Crystal record: CrNi2Te4 (C2/m)

CrNi2Te4 was built from TiV2Te4 (C2/m) by replacing Ti by Zr, then replacing Zr by Cr, then replacing V by Ni.

How was it computed?
GPAW relaxed the cell in PBEsol, with GPAW's PBE PAW data sets, plane waves to 600 eV, Gaussian smearing of 0.1 eV. That geometry also served for r2SCAN (VASP). A copy was also relaxed with the machine-learned potential MACE-MPA-0.

Computing times, on virtual CPUs of a shared Intel Xeon server
Method | k-points | One run
PBEsol (GPAW) | 11×7×11 | 9 min on 8 CPUs
r2SCAN (VASP) | 11×7×11 | not given
HSE06 (VASP) | 6×4×6 | not given
MACE-MPA-0 | n/a | under 1 s on 1 CPU
PBEsol+DMFT (w2dynamics) | 10×10×6 | not given
One run is the wall time to compute the 7-atom cell from scratch, at fixed geometry with those k-points, plus any analysis of its bands, orbitals and charges, which differs between methods. DMFT's k-points and times are for primitive cells, which can have fewer atoms, and one run covers its bands and all the iterations of its loop.

The density of states is a broadened average over interpolated bands, and can be 20% or more from the value at the Fermi level itself. Bulk CrNi2Te4 was computed with one antiparallel order, which can lower its symmetry. At its relaxed geometry under PBEsol, the parallel order ends within 15 meV per magnetic atom, so the true order is left open.

Where are the atoms?
{"space_group": "C2/m (No. 12)", "abc_angstrom": [12.621, 3.878, 6.677], "angles": [90, 120.33, 90], "sites": [["Cr", "2c", 0, 0, 0.5], ["Ni", "4i", 0.7436, 0, 0.2271], ["Te", "4i", 0.8762, 0, 0.0383], ["Te", "4i", 0.3693, 0, 0.5378]]}

What does the calculation predict?
Property | PBEsol | MACE-MPA-0 | r2SCAN
Formation energy (eV/atom) | −0.201 | −0.207 | n/a
Spin moment per atom (μB) | 0.34 | n/a | 0.35
Volume per atom (Å³) | 20.15 | 21.66 | n/a
Bulk modulus (GPa) | n/a | 57 | n/a
Density of states at E_F (states/eV per atom) | 0.65 | n/a | 0.55

It has no band gap in PBEsol, and the states at the Fermi level are mainly Ni d, Cr d and Te p. Dynamical mean-field theory (PBEsol+DMFT in w2dynamics; U = 4.5 eV and J = 0.7 eV on Cr d; U = 8.5 eV and J = 0.93 eV on Ni d; a static U of 2 eV on Te p) describes the paramagnet at 600 K. Such results depend on U and J, and some true Mott insulators stay metals. The paramagnet is a bad metal, in which d electrons of Cr scatter too strongly to form quasiparticles, so it has no mass enhancement. It has unscreened d moments of up to 2.8 μB.

What is known of its stability?
At 0 K, MACE-MPA-0 finds no imaginary vibration in a supercell of 56 atoms.